Relaxed structures: SnGeSeTe

A uniaxial stress strained SnGeSeTe along [010]. Positive strain is tensile. Indices refer to the conventional cell of the ordered crystal (Pm). The atoms and the rest of the lattice relaxed, so that the only stress is the imposed one.

SnGeSeTe (Pm), relaxed in rev-vdW-DF2 (Quantum ESPRESSO):
{"group": "Pm", "cell": {"a": 4.606, "b": 4.169, "c": 11.62, "beta": 90.58}, "sites": [["Ge", "1b", 0.1243, 0.5, 0.8708], ["Ge", "1b", 0.3986, 0.5, 0.3819], ["Se", "1a", 0.4826, 0, 0.8589], ["Se", "1b", 0.0124, 0.5, 0.6558], ["Sn", "1a", 0.607, 0, 0.6222], ["Sn", "1a", 0.9108, 0, 0.1001], ["Te", "1a", 0.9945, 0, 0.3632], ["Te", "1b", 0.4698, 0.5, 0.147]]}

SnGeSeTe (Pm), -0.8% uniaxial strain along [010], relaxed in rev-vdW-DF2 (Quantum ESPRESSO):
{"group": "Pm", "cell": {"a": 4.637, "b": 4.136, "c": 11.611, "beta": 90.6}, "sites": [["Ge", "1b", 0.1258, 0.5, 0.8712], ["Ge", "1b", 0.3971, 0.5, 0.3831], ["Se", "1a", 0.4831, 0, 0.8583], ["Se", "1b", 0.0126, 0.5, 0.6559], ["Sn", "1a", 0.6089, 0, 0.621], ["Sn", "1a", 0.9088, 0, 0.0997], ["Te", "1a", 0.9944, 0, 0.3631], ["Te", "1b", 0.4693, 0.5, 0.1477]]}

SnGeSeTe (Pm), +0.8% uniaxial strain along [010], relaxed in rev-vdW-DF2 (Quantum ESPRESSO):
{"group": "Pm", "cell": {"a": 4.576, "b": 4.202, "c": 11.623, "beta": 90.59}, "sites": [["Ge", "1b", 0.1227, 0.5, 0.8699], ["Ge", "1b", 0.4, 0.5, 0.3818], ["Se", "1a", 0.4823, 0, 0.8591], ["Se", "1b", 0.0121, 0.5, 0.655], ["Sn", "1a", 0.6047, 0, 0.6224], ["Sn", "1a", 0.9132, 0, 0.101], ["Te", "1a", 0.9946, 0, 0.3637], ["Te", "1b", 0.4704, 0.5, 0.147]]}

SnGeSeTe (Pm), +1.6% uniaxial strain along [010], relaxed in rev-vdW-DF2 (Quantum ESPRESSO):
{"group": "Pm", "cell": {"a": 4.547, "b": 4.236, "c": 11.634, "beta": 90.62}, "sites": [["Ge", "1b", 0.122, 0.5, 0.8691], ["Ge", "1b", 0.4018, 0.5, 0.3807], ["Se", "1a", 0.4826, 0, 0.8596], ["Se", "1b", 0.0118, 0.5, 0.6546], ["Sn", "1a", 0.6025, 0, 0.6233], ["Sn", "1a", 0.9148, 0, 0.1021], ["Te", "1a", 0.9945, 0, 0.3642], ["Te", "1b", 0.4701, 0.5, 0.1463]]}

SnGeSeTe (Pm), +1.6% uniaxial strain along [010], other dimensions held, relaxed in rev-vdW-DF2 (Quantum ESPRESSO):
{"group": "Pm", "cell": {"a": 4.606, "b": 4.236, "c": 11.616, "beta": 90.59}, "sites": [["Ge", "1b", 0.1235, 0.5, 0.8698], ["Ge", "1b", 0.3995, 0.5, 0.3807], ["Se", "1a", 0.479, 0, 0.8592], ["Se", "1b", 0.0096, 0.5, 0.6551], ["Sn", "1a", 0.6066, 0, 0.6236], ["Sn", "1a", 0.9118, 0, 0.1021], ["Te", "1a", 0.9978, 0, 0.3636], ["Te", "1b", 0.4723, 0.5, 0.1459]]}
